Relaxed structures: Mo3VTe8

One point defect at a time was put into Mo3VTe8: Mo vacancy (site 2 of 2); Mo-on-Te antisite (site 3 of 4). The perfect cell has 24 atoms. Its lattice was held, and the atoms relaxed.

Mo3VTe8 (Imm2), spin-polarized, relaxed in rVV10:
{"group": "Imm2", "cell": {"a": 3.608, "b": 28.026, "c": 6.275}, "sites": [["Mo", "2b", 0, 0.5, 0.3303], ["Mo", "4d", 0, 0.2499, 0.6658], ["Te", "4d", 0, 0.0643, 0.6641], ["Te", "4d", 0, 0.1852, 0.3324], ["Te", "4d", 0, 0.3149, 0.3332], ["Te", "4d", 0, 0.437, 0.6713], ["V", "2a", 0, 0, 0.3367]]}

A neutral Mo vacancy (site 2 of 2) in Mo3VTe8 (Imm2), 24-atom cell, spin-polarized, relaxed in rVV10:
23
Lattice="-7.2153 0 0 -3.6076 0 6.2753 1.8038 14.0132 3.1376" pbc="T T T"
Te -5.412 1.759 1.044
Te -1.804 1.758 1.13
V -7.22 0 2.115
V -3.605 0 2.114
Te -3.611 5.191 2.092
Te 0.004 5.193 2.094
Te -3.607 8.826 2.098
Te -0.001 8.825 2.098
Te -7.212 1.783 4.135
Te -3.61 1.782 4.135
Mo -7.215 7.006 4.187
Mo -3.607 7 4.184
Te -3.608 12.254 4.182
Te -0.001 12.255 4.268
Mo -9.018 0 5.193
Te -5.412 5.188 5.236
Te -1.803 5.187 5.236
Te -5.408 8.82 5.232
Te -1.807 8.823 5.229
Mo -9.019 7.013 7.322
Mo -5.411 7.007 7.324
Te -5.408 12.23 7.273
Te -1.806 12.231 7.272

A neutral Mo-on-Te antisite (site 3 of 4) in Mo3VTe8 (Imm2), 24-atom cell, spin-polarized, relaxed in rVV10:
24
Lattice="-7.2153 0 0 -3.6076 0 6.2753 1.8038 14.0132 3.1376" pbc="T T T"
Te -5.411 1.808 1.041
Te -1.807 1.807 1.066
V -7.219 0.045 2.1
V -3.607 0.036 2.091
Te -3.602 5.138 2.093
Te 0 5.138 2.09
Te -3.6 8.774 2.094
Te -0.003 8.77 2.095
Te -7.239 1.839 4.17
Te -3.589 1.826 4.169
Te -3.615 12.28 4.215
Te 0.004 12.287 4.206
Mo -7.349 6.907 4.264
Mo -3.472 6.911 4.264
Mo -9.013 0.009 5.213
Mo -5.422 0.042 5.214
Te -5.408 5.127 5.244
Mo -1.803 5.327 5.242
Te -5.411 8.764 5.236
Te -1.801 8.94 5.224
Mo -9.015 6.916 7.164
Mo -5.41 6.95 7.323
Te -5.406 12.24 7.29
Te -1.814 12.252 7.297
